Relaxed structures: InAlN2

Superlattices of InAlN2 and InBN2 were built with (0001) interfaces. Each has n planes of Al and then n of B, and n was varied. Indices refer to the conventional cell of the ordered crystal (P3m1). Each stands free: its atoms and lattice relaxed, so the two kinds of layer share one in-plane lattice. The two pure crystals are given unstrained, in the same structure.

In2AlBN4 (P3m1), 1 + 1 superlattice, unstable to distortion according to a learned potential, relaxed in PBE (GPAW):
{"group": "P3m1", "cell": {"a": 3.228, "c": 10.702}, "sites": [["Al", "1a", 0, 0, 0.7512], ["B", "1a", 0, 0, 0.2658], ["In", "1c", "2/3", "1/3", 0.0152], ["In", "1c", "2/3", "1/3", 0.4916], ["N", "1a", 0, 0, 0.4032], ["N", "1a", 0, 0, 0.9238], ["N", "1c", "2/3", "1/3", 0.2164], ["N", "1c", "2/3", "1/3", 0.6928]]}

In2AlBN4 (P3m1), 2 + 2 superlattice, unstable to distortion according to a learned potential, relaxed in PBE (GPAW):
{"group": "P3m1", "cell": {"a": 3.228, "c": 21.405}, "sites": [["Al", "1a", 0, 0, 0.6197], ["Al", "1a", 0, 0, 0.8815], ["B", "1a", 0, 0, 0.1389], ["B", "1a", 0, 0, 0.377], ["In", "1c", "2/3", "1/3", 0.0135], ["In", "1c", "2/3", "1/3", 0.2517], ["In", "1c", "2/3", "1/3", 0.4899], ["In", "1c", "2/3", "1/3", 0.7517], ["N", "1a", 0, 0, 0.2075], ["N", "1a", 0, 0, 0.4457], ["N", "1a", 0, 0, 0.706], ["N", "1a", 0, 0, 0.9678], ["N", "1c", "2/3", "1/3", 0.1141], ["N", "1c", "2/3", "1/3", 0.3523], ["N", "1c", "2/3", "1/3", 0.5905], ["N", "1c", "2/3", "1/3", 0.8523]]}
